Relaxed structures: Sc2SeTe2

A second layer was laid on a sheet of Sc2SeTe2, in different stackings. The atoms and the in-plane lattice relaxed, and the threefold axis kept the layers from sliding.

A sheet of Sc2SeTe2, relaxed in PBE+D3(BJ) (VASP):
5
Lattice="4.0096 0 0 -2.0048 3.4724 0 0 0 19.7582" pbc="T T F"
Te 0 2.315 6.502
Sc 2.005 1.157 8.1
Te 0 0 10.016
Sc 0 2.315 11.968
Se 2.005 1.157 13.207

A sheet of Sc2SeTe2, two layers, parallel, Te over Sc, relaxed in PBE+D3(BJ) (VASP):
10
Lattice="4.0087 0 0 -2.0044 3.4716 0 0 0 29.4217" pbc="T T F"
Te 2.004 1.157 6.436
Sc 0 0 8.035
Te 0 2.314 9.95
Sc 2.004 1.157 11.893
Se 0 0 13.125
Te 2.004 1.157 16.296
Sc 0 0 17.894
Te 0 2.314 19.802
Sc 2.004 1.157 21.753
Se 0 0 22.992

A sheet of Sc2SeTe2, two layers, parallel, Te over Se, relaxed in PBE+D3(BJ) (VASP):
10
Lattice="4.0048 0 0 -2.0024 3.4683 0 0 0 30.1217" pbc="T T F"
Te 2.002 1.156 6.54
Sc 0 0 8.141
Te 0 2.312 10.058
Sc 2.002 1.156 12.003
Se 0 0 13.244
Te 0 0 16.883
Sc 0 2.312 18.48
Te 2.002 1.156 20.393
Sc 0 0 22.346
Se 0 2.312 23.588

A sheet of Sc2SeTe2, two layers, parallel, Te over Te, relaxed in PBE+D3(BJ) (VASP):
10
Lattice="4.0045 0 0 -2.0022 3.468 0 0 0 29.4217" pbc="T T F"
Te 2.002 1.156 6.493
Sc 0 0 8.094
Te 0 2.312 10.009
Sc 2.002 1.156 11.951
Se 0 0 13.193
Te 0 2.312 16.233
Sc 2.002 1.156 17.832
Te 0 0 19.742
Sc 0 2.312 21.694
Se 2.002 1.156 22.936

A sheet of Sc2SeTe2, two layers, turned 180°, Te over Se, relaxed in PBE+D3(BJ) (VASP):
10
Lattice="4.0049 0 0 -2.0025 3.4684 0 0 0 30.1217" pbc="T T F"
Te 2.002 1.156 6.537
Sc 0 0 8.138
Te 0 2.312 10.055
Sc 2.002 1.156 12
Se 0 0 13.24
Te 0 0 16.886
Sc 2.002 1.156 18.484
Te 0 2.312 20.396
Sc 0 0 22.349
Se 2.002 1.156 23.591
